Relaxed structures: TiSnSe4

In a sheet of TiSnSe4, every Se atom was replaced by S or Te. Each began in the structure of TiSnSe4, and the atoms and the in-plane lattice relaxed within its symmetry.

A sheet of TiSnSe4, relaxed in r2SCAN (VASP):
6
Lattice="6.5698 0 0 0 3.6603 0 0 0 16.1269" pbc="T T F"
Se 2.085 0 6.512
Se 5.56 1.83 6.545
Ti 0 0 8.063
Sn 3.285 1.83 8.063
Se 4.485 0 9.615
Se 1.01 1.83 9.582

A sheet of TiSnS4, relaxed in PBEsol (GPAW):
6
Lattice="6.2037 0 0 0 3.493 0 0 0 15.9831" pbc="T T F"
S 1.995 0 6.54
S 5.276 1.747 6.578
Ti 0 0 7.992
Sn 3.102 1.747 7.992
S 4.208 0 9.443
S 0.928 1.747 9.405

A sheet of TiSnS4, relaxed in PBE (CP2K):
6
Lattice="6.3112 0 0 0 3.5635 0 0 0 15.9831" pbc="T T F"
S 2.024 0 6.526
S 5.383 1.782 6.57
Ti 0 0 7.992
Sn 3.156 1.782 7.992
S 0.928 1.782 9.413
S 4.287 0 9.457

A sheet of TiSnTe4, relaxed in PBEsol (GPAW):
6
Lattice="6.9535 0 0 0 3.8058 0 0 0 16.426" pbc="T T F"
Te 2.089 0 6.455
Te 5.905 1.903 6.506
Ti 0 0 8.213
Sn 3.477 1.903 8.213
Te 1.049 1.903 9.92
Te 4.865 0 9.971

A sheet of TiSnTe4, relaxed in r2SCAN (VASP):
6
Lattice="7.085 0 0 0 3.8987 0 0 0 16.426" pbc="T T F"
Te 2.176 0 6.484
Te 6.001 1.949 6.521
Ti 0 0 8.213
Sn 3.543 1.949 8.213
Te 4.909 0 9.942
Te 1.084 1.949 9.905

A sheet of TiSnTe4, relaxed in PBE (CP2K):
6
Lattice="7.1222 0 0 0 3.9258 0 0 0 16.426" pbc="T T F"
Te 2.136 0 6.435
Te 6.058 1.963 6.493
Ti 0 0 8.213
Sn 3.561 1.963 8.213
Te 1.064 1.963 9.933
Te 4.986 0 9.991

A sheet of TiSnS4, held on the lattice of TiSnSe4, relaxed in PBEsol (GPAW):
6
Lattice="6.5226 0 0 0 3.5778 0 0 0 16.1269" pbc="T T F"
S 2.106 0 6.674
S 5.549 1.789 6.716
Ti 0 0 8.063
Sn 3.261 1.789 8.063
S 0.973 1.789 9.411
S 4.417 0 9.453

A sheet of TiSnS4, held on the lattice of TiSnSe4, relaxed in PBE (CP2K):
6
Lattice="6.6458 0 0 0 3.6703 0 0 0 16.1269" pbc="T T F"
S 2.138 0 6.661
S 5.677 1.835 6.712
Ti 0 0 8.063
Sn 3.323 1.835 8.063
S 0.968 1.835 9.415
S 4.508 0 9.465
